MnPd5Si (P4/mmm)

The starting structure is a calculated one from the Alexandria database (agm005801589).

VASP relaxed the cell in PBEsol, with PBE PAW potentials (Si, Mn_pv, Pd), a 500 eV cutoff, Gaussian smearing of 0.1 eV. A copy was also relaxed with the machine-learned potential MACE-MPA-0.

Computing times, on virtual CPUs of a shared Intel Xeon server
Method | k-points | One run
PBEsol (VASP) | 10×10×6 | not given
MS1 (VASP) | 10×10×6 | not given
TPSS (VASP) | 10×10×6 | not given
MACE-MPA-0 | n/a | under 1 s on 1 CPU
PBEsol+DMFT (w2dynamics) | 10×10×6 | 23 min on 8 CPUs
One run is the wall time to compute the 7-atom cell from scratch, at fixed geometry with those k-points, plus any analysis of its bands, orbitals and charges, which differs between methods. DMFT's k-points and times are for primitive cells, which can have fewer atoms, and one run covers its bands and all the iterations of its loop.

The formation energy's elemental references include antiferromagnetic fcc Mn. The anisotropy is the energy with the spins across an axis, as a mean over such directions, less that with them along it. Here that axis is the crystal's main axis of symmetry. It is the spin-orbit part alone, with no dipolar or shape energy, for a perfectly ordered crystal at 0 K, from the magnetic force theorem on a finer k-mesh than the one listed (in the first method, 17×17×10). In tests on 17 metals, PBEsol gave the measured sign for 16, but came within a factor of two for only 10. Bulk MnPd5Si was computed with parallel spins. At its relaxed geometry under PBEsol, one antiparallel start ends about 110 meV per magnetic atom higher, and no other order was tried.

The crystal is tetragonal (P4/mmm). Its primitive cell in extended XYZ format, in Å:
7
Lattice="-3.8917 0 0 0 -3.8917 0 0 0 6.7491" pbc="T T T"
Si -1.946 -1.946 3.375
Mn 0 0 0
Pd -1.946 -1.946 0
Pd 0 -1.946 1.947
Pd 0 -1.946 4.802
Pd -1.946 0 1.947
Pd -1.946 0 4.802

Formation energy (eV/atom): PBEsol gives −0.450, MACE-MPA-0 gives −0.466
Spin moment per atom (μB): PBEsol gives 0.57
Volume per atom (Å³): PBEsol gives 14.60, MACE-MPA-0 gives 15.40
Magnetocrystalline anisotropy (positive for an easy axis), in meV/atom: PBEsol gives −0.038

It has no band gap in PBEsol, and the states at the Fermi level are mainly Pd d. Dynamical mean-field theory (PBEsol+DMFT in w2dynamics; U = 6 eV and J = 0.76 eV on Mn d; U = 5.1 eV and J = 0.7 eV on Pd d) describes the paramagnet at 600 K. Such results depend on U and J. The paramagnet is a bad metal, in which d electrons of Mn scatter too strongly to form quasiparticles, so it has no mass enhancement. It has unscreened d moments of up to 4.1 μB.

At 0 K, PBEsol finds no imaginary vibration at the zone centre.